Monoclinic Eu3Cu4Ga7 from first principles

The starting structure is that of Y3Cu4Ga7 (C2/m), with Y replaced by Eu.

Method
VASP relaxed the atoms and the lattice in PBE+U, with PBE PAW potentials (Cu, Ga_d, Eu), a 520 eV cutoff, Gaussian smearing of 0.1 eV, U = 6 eV on Eu f and 6×6×6 k-points along the computed cell's own vectors. The spins are collinear and spin–orbit coupling is left out, so no moment has an orbital part. An atom's moment is the part within a sphere round it, so the atoms' moments needn't add up to the cell's. In a test, a search of spin orders like the one below ended with antiparallel spins for three in four known antiferromagnets, and with parallel ones for seven in eight ferromagnets.

Computing times, on virtual CPUs of a shared server
Method | k-points | Work | Runs | Total CPU time
PBE+U (VASP) | 6×6×6 | 1 cell of 14 atoms, relaxed | 7 | 150 h
A total includes any relaxation, mostly from another method's geometry, and further runs for band edges, spin states, other properties or references, whose cells and meshes can differ.

The PBE+U formation energy is against the pure elements, each relaxed by the same method, and has no fitted corrections. In a test on known compounds, such values lay typically 0.05 eV per atom from measured enthalpies, and over 0.18 in one case of ten. It doesn't show whether the crystal is stable against other compounds.

Structure
The crystal is monoclinic, C2/m (No. 12), with a = 16.134 Å, b = 4.285 Å, c = 9.890 Å, β = 127.4°. These and the sites are of the conventional cell, and the computed one has 14 atoms.

Element | Site | Position | Spin moment in PBE+U (μB)
Cu | 4i | 0.4952, 0, 0.2719 | 0.00
Cu | 4i | 0.6664, 0, 0.3136 | 0.00
Ga | 4i | 0.1299, 0, 0.8525 | −0.01
Ga | 4i | 0.1240, 0, 0.3992 | 0.01
Ga | 2c | 0, 0, 1/2 | 0.00
Ga | 4i | 0.6688, 0, 0.0418 | 0.00
Eu | 4i | 0.3098, 0, 0.3180 | 6.70
Eu | 2a | 0, 0, 0 | 6.73

Results
Property | Method and value
Net spin moment of the 14-atom cell | PBE+U gives 21.39 μB
Formation energy | PBE+U gives −0.324 eV/atom
Volume | PBE+U gives 19.39 Å³ per atom

In PBE+U the state given has parallel spins, and no gap or one of under 0.1 eV. Its spins started with sizes of 7 μB on Eu. The crystal was first relaxed from a start with parallel spins, and one other pattern of signs was then tried at that geometry. The first state is the one given. The other had antiparallel spins that cancel, and lay within 1 meV per atom of Eu of it, above or below. So small a difference leaves the true order open. The relaxation kept the symmetry of the atoms and their starting spins. Any distortions of under 0.02 Å were then averaged out.